Relaxed structures: Te

One point defect at a time was put into pure Te: Te vacancy; F interstitial. The perfect cell has 27 atoms. Its lattice was held, and the atoms relaxed.

A neutral Te vacancy in Te (P3121), 27-atom cell, relaxed in PBE+D3(BJ) (Quantum ESPRESSO):
{"group": "C2", "cell": {"a": 14.05, "b": 12.892, "c": 9.534, "beta": 96.68}, "sites": [["Te", "2a", 0, 0.1124, 0], ["Te", "2a", 0, 0.4609, 0], ["Te", "4c", 0.0612, 0.6107, 0.8005], ["Te", "4c", 0.0621, 0.2687, 0.795], ["Te", "4c", 0.063, 0.9237, 0.8097], ["Te", "4c", 0.1016, 0.7763, 0.5445], ["Te", "4c", 0.102, 0.4422, 0.5452], ["Te", "4c", 0.1024, 0.1051, 0.542], ["Te", "4c", 0.1629, 0.2898, 0.3413], ["Te", "4c", 0.1662, 0.9592, 0.3322], ["Te", "4c", 0.1687, 0.6277, 0.3325], ["Te", "4c", 0.2316, 0.7712, 0.1248], ["Te", "4c", 0.2325, 0.1057, 0.1275], ["Te", "4c", 0.2334, 0.4368, 0.1302]]}

A neutral F interstitial in Te (P3121), 27-atom cell, relaxed in PBE+D3(BJ) (Quantum ESPRESSO):
28
Lattice="-6.4461 3.7217 -5.958 -6.4461 -3.7217 5.958 0 7.4434 5.958" pbc="T T T"
Te -5.27 3.639 -3.996
Te -7.105 4.699 -1.962
Te -7.1 2.597 0.009
Te -11.3 2.7 0.035
Te -2.75 2.681 0
Te -9.215 6.339 0.014
Te -4.903 6.451 -0.035
Te -7.338 -0.048 2.004
Te -3.035 -0.015 2.022
Te -5.216 3.712 1.963
Te -0.95 3.732 1.999
Te -9.418 3.838 1.974
Te -7.363 7.428 1.975
Te -3.095 7.455 1.961
F -11.484 2.439 2.979
Te -4.942 8.529 3.936
Te -9.185 1.043 3.959
Te -4.889 1.047 3.997
Te -7.034 4.777 3.963
Te -2.819 4.786 3.954
Te -11.306 4.928 3.984
Te -9.224 8.503 3.983
Te -0.647 6.315 5.949
Te -9.241 6.354 5.944
Te -7.077 2.628 5.958
Te -4.893 6.412 5.958
Te -5.238 3.74 7.953
Te -7.07 4.782 9.953

A neutral F interstitial in Te (P3121), 27-atom cell, relaxed in LDA (SIESTA):
28
Lattice="-6.3856 3.6867 -5.9746 -6.3856 -3.6867 5.9746 0 7.3735 5.9746" pbc="T T T"
Te -5.171 3.657 -4.006
Te -7.018 4.724 -1.969
Te -11.233 2.622 0.03
Te -7.031 2.579 0.003
Te -2.73 2.646 0
Te -9.136 6.26 0.017
Te -4.884 6.33 -0.03
Te -7.022 9.948 -0.003
Te -7.261 -0.03 2.009
Te -2.987 -0.005 2.026
Te -5.134 3.674 1.982
Te -0.878 3.669 2.013
Te -9.345 3.75 1.981
Te -7.264 7.358 1.985
Te -3.037 7.37 1.967
F -11.364 2.437 2.987
Te -4.896 8.471 3.949
Te -9.155 1.074 3.961
Te -4.87 1.055 4.008
Te -11.237 4.842 3.994
Te -6.991 4.753 3.977
Te -2.781 4.757 3.966
Te -9.152 8.448 3.99
Te -7.024 2.581 5.975
Te -9.168 6.278 5.957
Te -4.86 6.329 5.975
Te -5.159 3.696 7.972
Te -7.023 4.764 9.967
